Computed properties of PbZnSe2 (P-4m2)

This crystal was derived from CdZnSe2 (P-4m2; itself made from CdSe by substitution) by replacing Cd by Pb.

Method
We optimised the atoms and lattice with plane-wave PBEsol in VASP, keeping the symmetry. We then ran G0W0@PBE (VASP) on the result. For comparison we relaxed it with the machine-learned potential PET-MAD-S 1.6 and r2SCAN (GPAW).

Computing times, on virtual CPUs of a shared Intel Xeon server
Method | k-points | One run
PBEsol (VASP) | 7×7×5 | not given
r2SCAN (GPAW) | 7×7×5 | 94 s on 2 CPUs
G0W0@PBE (VASP) | 3×3×2 | not given
PET-MAD-S 1.6 | n/a | under 1 s on 1 CPU
One run is the wall time to compute the 4-atom cell from scratch, at fixed geometry with those k-points, plus any analysis of its bands, orbitals and charges, which differs between methods.

A machine-learned potential finds that this structure, once disturbed, distorts and gains at least 68 meV per atom. The G0W0@PBE k-mesh misses a band edge, which was reached by a step of 0.48 eV along the PBEsol bands. Spin-orbit coupling is left out of the properties listed below, though the crystal holds Pb.

Structure
The crystal is tetragonal (P-4m2). Its primitive cell in POSCAR format:
PbZnSe2
1.0
4.2227 0 0
0 4.2227 0
0 0 6.6297
Zn Se Pb
1 2 1
Direct
0.5 0.5 0.5
0 0.5 0.3045
0.5 0 0.6955
0 0 0

Zn has 4 Se at 2.48 Å; Pb has 4 Se at 2.92 Å.

Stability
At 0 K, PBEsol finds it unstable against strain.

Properties
Property | Method and value
Band gap (eV) | PBEsol gives 0.36, G0W0@PBE gives 0.99, r2SCAN gives 0.65
Formation energy (eV/atom) | PBEsol gives −0.387, PET-MAD-S 1.6 gives −0.555, r2SCAN gives −0.550
Volume per atom (Å³) | PBEsol gives 29.55, PET-MAD-S 1.6 gives 30.22, r2SCAN gives 30.06
Harmonic-mean electron mass (m_e) | PBEsol gives 0.277
Harmonic-mean hole mass (m_e) | PBEsol gives 0.42
Highest TO phonon at Γ (cm⁻¹) | PBEsol gives 180, PET-MAD-S 1.6 gives 172

In PBEsol the gap is indirect; the valence edge is mainly Se p; the conduction edge is mainly Zn s and Pb p.